Crystal record: BaBiO2I (I4mm)

This crystal was built from CaBiO2I (I4mm) by replacing Ca by Ba.

How was it computed?
Structure relaxed by HSE06 in our DFT code. Relaxed separately: r2SCAN (our DFT code) and the machine-learned potential MACE-MPA-0.

Computing times, on virtual CPUs of a shared AMD EPYC server
Method | k-points | One run
HSE06 (our DFT code) | 7×7×7 | 71 s on 4 CPUs
r2SCAN (our DFT code) | 7×7×7 | 54 s on 1 CPU
r2SCAN+D4 (our DFT code) | 7×7×7 | 50 s on 1 CPU
DD-r2SCANH (our DFT code) | 4×4×4 | 2.4 min on 1 CPU
MACE-MPA-0 | n/a | under 1 s on 1 CPU
One run is the wall time to compute the 5-atom cell from scratch, at fixed geometry with those k-points, plus any analysis of its bands, orbitals and charges, which differs between methods. One run of DD-r2SCANH (our DFT code) leaves out the run for its permittivity.

Spin-orbit coupling is left out of the properties listed below, though the crystal holds Bi and I. The formation energy's elemental references include the I2 molecule.

Where are the atoms?
data_BaBiO2I
_symmetry_space_group_name_H-M 'I4mm'
_symmetry_Int_Tables_number 107
_cell_length_a 4.12
_cell_length_b 4.12
_cell_length_c 14.59
_cell_angle_alpha 90
_cell_angle_beta 90
_cell_angle_gamma 90
loop_
_atom_site_label
_atom_site_fract_x
_atom_site_fract_y
_atom_site_fract_z
O1 0 0.5 0.0945
Ba1 0 0 0.988
I1 0 0 0.3362
Bi1 0 0 0.6576

What does the calculation predict?
Property | HSE06 | r2SCAN | MACE-MPA-0
Band gap (eV) | 2.88 | 2.36 | n/a
Formation energy (eV/atom) | −1.796 | −1.965 | −1.875
Volume per atom (Å³) | 24.76 | 24.76 | 24.96
Harmonic-mean electron mass (m_e) | n/a | 0.618 | n/a
Harmonic-mean hole mass (m_e) | n/a | 1.82 | n/a

In HSE06 the gap is indirect. Local-orbital PBEsol in the program SIESTA disagrees on the harmonic-mean electron mass, giving 0.423 m_e. PBEsol in our DFT code disagrees on the harmonic-mean electron mass, giving 0.458 m_e.

What has been measured?
A sample of this composition has been made, with a cell that fits Cmcm (Charkin et al., 2003).

What is known of its stability?
At 0 K, HSE06 finds no imaginary vibration at the zone centre, though MACE-MPA-0 finds it unstable against strain.